Relaxed structures: Ga8Te3Se5

In Ga8Te3Se5, one Te atom in 6 (site 1 of 3) was replaced by Cl, As or Br. All runs used one cell of 32 atoms, in which the atoms and the lattice relaxed.

Ga8Te3Se5 (Pm), relaxed in r2SCAN+D3(BJ):
{"group": "Pm", "cell": {"a": 6.72, "b": 3.884, "c": 16.405, "beta": 90.02}, "sites": [["Ga", "1a", 0.1578, 0, 0.4358], ["Ga", "1a", 0.1649, 0, 0.5837], ["Ga", "1a", 0.5007, 0, 0.9152], ["Ga", "1a", 0.5012, 0, 0.0631], ["Ga", "1b", 0.0002, 0.5, 0.9143], ["Ga", "1b", 0.0002, 0.5, 0.0619], ["Ga", "1b", 0.6685, 0.5, 0.5836], ["Ga", "1b", 0.6733, 0.5, 0.4353], ["Se", "1a", 0.1676, 0, 0.8478], ["Se", "1a", 0.8327, 0, 0.6513], ["Se", "1a", 0.8328, 0, 0.3674], ["Se", "1b", 0.3339, 0.5, 0.6494], ["Se", "1b", 0.6663, 0.5, 0.8479], ["Te", "1a", 0.1661, 0, 0.1434], ["Te", "1b", 0.3318, 0.5, 0.3551], ["Te", "1b", 0.6685, 0.5, 0.1446]]}

Ga8Te3Se5 (Pm), relaxed in rVV10:
{"group": "Pm", "cell": {"a": 6.895, "b": 3.985, "c": 16.262, "beta": 90.02}, "sites": [["Ga", "1a", 0.1574, 0, 0.4338], ["Ga", "1a", 0.1646, 0, 0.5861], ["Ga", "1a", 0.5006, 0, 0.9131], ["Ga", "1a", 0.501, 0, 0.0656], ["Ga", "1b", 0.0003, 0.5, 0.9116], ["Ga", "1b", 0.0004, 0.5, 0.0636], ["Ga", "1b", 0.6687, 0.5, 0.586], ["Ga", "1b", 0.6737, 0.5, 0.4332], ["Se", "1a", 0.1679, 0, 0.8436], ["Se", "1a", 0.8326, 0, 0.6557], ["Se", "1a", 0.833, 0, 0.3631], ["Se", "1b", 0.334, 0.5, 0.6535], ["Se", "1b", 0.6661, 0.5, 0.844], ["Te", "1a", 0.1655, 0, 0.1472], ["Te", "1b", 0.3317, 0.5, 0.3514], ["Te", "1b", 0.6692, 0.5, 0.1485]]}

Ga8Te3Se5 (Pm), relaxed in HSE06+D3(BJ):
{"group": "Pm", "cell": {"a": 6.66, "b": 3.848, "c": 15.927, "beta": 90.01}, "sites": [["Ga", "1a", 0.0002, 0, 0.0647], ["Ga", "1a", 0.0002, 0, 0.9129], ["Ga", "1a", 0.6691, 0, 0.5844], ["Ga", "1a", 0.6742, 0, 0.4316], ["Ga", "1b", 0.1568, 0.5, 0.4328], ["Ga", "1b", 0.1643, 0.5, 0.5849], ["Ga", "1b", 0.5008, 0.5, 0.9146], ["Ga", "1b", 0.5012, 0.5, 0.0669], ["Se", "1a", 0.3342, 0, 0.6524], ["Se", "1a", 0.6659, 0, 0.8448], ["Se", "1b", 0.1681, 0.5, 0.8445], ["Se", "1b", 0.8323, 0.5, 0.6548], ["Se", "1b", 0.8327, 0.5, 0.3609], ["Te", "1a", 0.3319, 0, 0.3497], ["Te", "1a", 0.6695, 0, 0.1509], ["Te", "1b", 0.1652, 0.5, 0.1493]]}

Cl substituting for Te (site 1 of 3) in Ga8Te3Se5 (Pm), 1 in 6, relaxed in r2SCAN+D3(BJ):
32
Lattice="-6.6857 3.861 -0.0395 6.6857 3.861 0.0395 -0.0922 -3.861 -16.3845" pbc="T T T"
Ga -0.032 -0.144 -15.368
Ga -3.723 1.931 -15.371
Ga -0.032 4.005 -15.368
Ga 3.201 1.931 -15.307
Cl -1.293 1.931 -14.512
Te -1.271 -1.931 -13.937
Te -4.6 -0.035 -13.907
Te 2.086 0.035 -13.867
Te -2.207 0.013 -10.604
Te -2.207 3.848 -10.604
Se -5.567 1.931 -10.405
Se 1.126 1.931 -10.366
Ga 2.19 -0.002 -9.245
Ga -1.052 1.931 -9.238
Ga 5.617 1.931 -9.221
Ga 2.19 3.863 -9.245
Ga 2.213 -0.001 -6.81
Ga -1.113 1.931 -6.813
Ga 5.565 1.931 -6.792
Ga 2.213 3.862 -6.81
Se -2.248 -0.003 -5.736
Se -5.589 1.931 -5.745
Se 1.109 1.931 -5.695
Se -2.248 3.864 -5.736
Se -1.142 1.931 -2.498
Se -4.481 3.857 -2.534
Se 2.205 3.865 -2.495
Se -1.157 5.792 -2.417
Ga -0.008 0.023 -1.397
Ga -3.379 1.931 -1.404
Ga 3.253 1.931 -1.362
Ga -0.008 3.838 -1.397

Cl substituting for Te (site 1 of 3) in Ga8Te3Se5 (Pm), 1 in 6, relaxed in rVV10:
32
Lattice="-6.8526 3.9663 -0.0359 6.8526 3.9663 0.0359 -0.0862 -3.9663 -16.2931" pbc="T T T"
Ga -0.049 -0.11 -15.255
Ga -0.049 4.077 -15.255
Ga -3.718 1.983 -15.238
Ga 3.286 1.983 -15.178
Cl -1.28 1.983 -14.306
Te -1.292 -1.983 -13.791
Te -4.704 -0.036 -13.754
Te 2.148 0.036 -13.718
Te -2.265 0.02 -10.602
Te -2.265 3.946 -10.602
Se -5.711 1.983 -10.408
Se 1.149 1.983 -10.377
Ga 2.238 -0.001 -9.227
Ga -1.077 1.983 -9.211
Ga 5.751 1.983 -9.209
Ga 2.238 3.967 -9.227
Ga 2.263 0.002 -6.739
Ga -1.138 1.983 -6.734
Ga 5.702 1.983 -6.728
Ga 2.263 3.964 -6.739
Se -2.304 -0.005 -5.641
Se -5.729 1.983 -5.648
Se 1.139 1.983 -5.594
Se -2.304 3.971 -5.641
Se -4.586 3.957 -2.566
Se -1.176 1.983 -2.536
Se 2.267 3.976 -2.53
Se -1.177 5.95 -2.537
Ga -0.027 -0.006 -1.458
Ga -0.027 3.972 -1.458
Ga -3.463 1.983 -1.41
Ga 3.382 1.983 -1.416

Cl substituting for Te (site 1 of 3) in Ga8Te3Se5 (Pm), 1 in 6, relaxed in HSE06+D3(BJ):
32
Lattice="-6.6157 3.8269 -0.0348 6.6157 3.8269 0.0348 -0.0824 -3.8269 -15.931" pbc="T T T"
Ga -0.03 -0.149 -14.895
Ga -3.7 1.913 -14.893
Ga -0.03 3.976 -14.895
Ga 3.167 1.913 -14.84
Cl -1.264 1.913 -14.042
Te -1.257 -1.913 -13.47
Te -4.549 -0.04 -13.432
Te 2.067 0.04 -13.397
Te -2.173 0.025 -10.401
Te -2.173 3.802 -10.401
Se -5.502 1.913 -10.201
Se 1.123 1.913 -10.169
Ga 2.179 -0.001 -9.04
Ga -1.027 1.913 -9.016
Ga 5.557 1.913 -9.022
Ga 2.179 3.828 -9.04
Ga 2.2 -0.002 -6.608
Ga -1.092 1.913 -6.596
Ga 5.513 1.913 -6.594
Ga 2.2 3.829 -6.608
Se -2.215 -0.005 -5.521
Se -5.522 1.913 -5.533
Se 1.112 1.913 -5.483
Se -2.215 3.832 -5.521
Se -1.144 1.913 -2.483
Se -4.431 3.819 -2.513
Se 2.185 3.835 -2.478
Se -1.144 5.74 -2.4
Ga -0.01 0.032 -1.37
Ga -3.35 1.913 -1.378
Ga -0.01 3.795 -1.37
Ga 3.217 1.913 -1.333

As substituting for Te (site 1 of 3) in Ga8Te3Se5 (Pm), 1 in 6, relaxed in r2SCAN+D3(BJ) (doubtful: the k-mesh, or the interpolation on it, may be too coarse):
32
Lattice="-6.6812 3.862 -0.0231 6.6812 3.862 0.0231 -0.053 -3.862 -16.1962" pbc="T T T"
Ga -0.167 0.153 -15.119
Ga -3.266 1.931 -15.11
Ga 3.248 1.931 -15.132
Ga -0.167 3.709 -15.119
Te -1.175 -1.931 -13.862
As -1.202 1.931 -13.852
Te -4.561 0.014 -13.84
Te 2.12 -0.014 -13.817
Te -2.207 0.007 -10.532
Te -2.207 3.855 -10.532
Se -5.562 1.931 -10.313
Se 1.123 1.931 -10.3
Ga 2.194 0.002 -9.185
Ga -1.055 1.931 -9.184
Ga 5.614 1.931 -9.165
Ga 2.194 3.86 -9.185
Ga -1.109 1.931 -6.756
Ga 2.216 0.001 -6.75
Ga 5.568 1.931 -6.736
Ga 2.216 3.861 -6.75
Se -2.238 0.001 -5.671
Se -5.572 1.931 -5.667
Se -2.238 3.861 -5.671
Se 1.111 1.931 -5.639
Se -1.129 1.931 -2.455
Se -4.474 3.868 -2.471
Se -1.138 5.793 -2.497
Se 2.207 3.856 -2.448
Ga -0.029 -0.014 -1.351
Ga -3.368 1.931 -1.385
Ga -0.029 3.876 -1.351
Ga 3.327 1.931 -1.326

As substituting for Te (site 1 of 3) in Ga8Te3Se5 (Pm), 1 in 6, relaxed in rVV10 (doubtful: the k-mesh, or the interpolation on it, may be too coarse):
32
Lattice="-6.8598 3.9813 -0.0251 6.8598 3.9813 0.0251 -0.0598 -3.9813 -16.0231" pbc="T T T"
Ga -0.185 0.152 -14.899
Ga -3.376 1.991 -14.884
Ga 3.318 1.991 -14.911
Ga -0.185 3.83 -14.899
Te -1.205 -1.991 -13.671
As -1.232 1.991 -13.668
Te -4.685 0.013 -13.639
Te 2.175 -0.013 -13.614
Te -2.264 0.013 -10.493
Te -2.264 3.969 -10.493
Se -5.714 1.991 -10.283
Se 1.149 1.991 -10.27
Ga 2.247 0.003 -9.134
Ga -1.083 1.991 -9.126
Ga 5.759 1.991 -9.114
Ga 2.247 3.979 -9.134
Ga 2.27 0.001 -6.644
Ga -1.14 1.991 -6.647
Ga 5.713 1.991 -6.631
Ga 2.27 3.981 -6.644
Se -2.301 0 -5.552
Se -2.301 3.981 -5.552
Se -5.724 1.991 -5.548
Se 1.141 1.991 -5.515
Se -1.158 1.991 -2.488
Se -4.589 3.986 -2.502
Se 2.271 3.976 -2.477
Se -1.165 5.972 -2.518
Ga -0.025 -0.01 -1.363
Ga -3.456 1.991 -1.395
Ga -0.025 3.992 -1.363
Ga 3.415 1.991 -1.331

Br substituting for Te (site 1 of 3) in Ga8Te3Se5 (Pm), 1 in 6, relaxed in r2SCAN+D3(BJ) (doubtful: the k-mesh, or the interpolation on it, may be too coarse):
32
Lattice="-6.6883 3.8817 -0.0328 6.6883 3.8817 0.0328 -0.0765 -3.8817 -16.3613" pbc="T T T"
Ga -0.005 -0.177 -15.358
Ga -3.688 1.941 -15.357
Ga -0.005 4.058 -15.358
Ga 3.208 1.941 -15.288
Br -1.224 1.941 -14.318
Te -1.258 -1.941 -13.915
Te -4.579 -0.029 -13.88
Te 2.11 0.029 -13.847
Te -2.208 0.014 -10.584
Te -2.208 3.868 -10.584
Se -5.567 1.941 -10.388
Se 1.125 1.941 -10.358
Ga 2.185 0 -9.239
Ga -1.053 1.941 -9.226
Ga 5.619 1.941 -9.216
Ga 2.185 3.882 -9.239
Ga 2.215 0.001 -6.804
Ga -1.112 1.941 -6.799
Ga 5.571 1.941 -6.787
Ga 2.215 3.881 -6.804
Se -2.243 -0.004 -5.729
Se -5.582 1.941 -5.733
Se 1.115 1.941 -5.691
Se -2.243 3.885 -5.729
Se -1.15 1.941 -2.502
Se -4.486 3.87 -2.534
Se 2.202 3.893 -2.501
Se -1.132 5.823 -2.429
Ga -0.015 0.026 -1.415
Ga -3.392 1.941 -1.403
Ga 3.271 1.941 -1.394
Ga -0.015 3.856 -1.415

Br substituting for Te (site 1 of 3) in Ga8Te3Se5 (Pm), 1 in 6, relaxed in rVV10 (doubtful: the k-mesh, or the interpolation on it, may be too coarse):
32
Lattice="-6.8708 3.9742 -0.0288 6.8708 3.9742 0.0288 -0.069 -3.9742 -16.2915" pbc="T T T"
Ga -0.009 -0.142 -15.269
Ga -0.009 4.116 -15.269
Ga -3.726 1.987 -15.248
Ga 3.325 1.987 -15.187
Br -1.252 1.987 -14.146
Te -1.268 -1.987 -13.792
Te -4.689 -0.033 -13.762
Te 2.182 0.033 -13.733
Te -2.275 0.016 -10.59
Te -2.275 3.958 -10.59
Se -5.728 1.987 -10.402
Se 1.148 1.987 -10.377
Ga 2.239 -0.001 -9.228
Ga -1.081 1.987 -9.212
Ga 5.771 1.987 -9.21
Ga 2.239 3.975 -9.228
Ga 2.268 0.001 -6.739
Ga -1.14 1.987 -6.734
Ga 5.722 1.987 -6.73
Ga 2.268 3.973 -6.739
Se -2.308 -0.005 -5.644
Se -5.741 1.987 -5.642
Se 1.142 1.987 -5.598
Se -2.308 3.979 -5.644
Se -1.179 1.987 -2.554
Se -4.588 3.962 -2.573
Se 2.283 3.987 -2.544
Se -1.174 5.961 -2.529
Ga -0.016 0.004 -1.471
Ga -0.016 3.971 -1.471
Ga -3.463 1.987 -1.416
Ga 3.393 1.987 -1.431

Br substituting for Te (site 1 of 3) in Ga8Te3Se5 (Pm), 1 in 6, relaxed in HSE06+D3(BJ):
32
Lattice="-6.6273 3.8337 -0.0293 6.6273 3.8337 0.0293 -0.069 -3.8337 -15.9489" pbc="T T T"
Ga -6.59 0.233 -14.965
Ga 0.037 -0.233 -14.936
Ga -3.795 1.917 -14.935
Ga 3.193 1.917 -14.867
Br -1.251 1.917 -14.003
Te -1.253 -1.917 -13.468
Te -4.53 -0.055 -13.429
Te 2.098 0.055 -13.399
Te -2.177 0.023 -10.398
Te -2.177 3.81 -10.398
Se -5.512 1.917 -10.202
Se 1.123 1.917 -10.177
Ga 2.181 0 -9.05
Ga -1.028 1.917 -9.02
Ga 5.57 1.917 -9.03
Ga 2.181 3.834 -9.05
Ga 2.205 0 -6.617
Ga -1.09 1.917 -6.6
Ga 5.526 1.917 -6.602
Ga 2.205 3.834 -6.617
Se -2.216 -0.005 -5.528
Se -5.526 1.917 -5.537
Se 1.118 1.917 -5.491
Se -2.216 3.839 -5.528
Se -1.137 1.917 -2.489
Se -4.436 3.829 -2.517
Se 2.192 3.838 -2.488
Se -1.137 5.751 -2.403
Ga -0.004 0.03 -1.385
Ga -3.351 1.917 -1.384
Ga 3.234 1.917 -1.351
Ga -0.004 3.803 -1.385
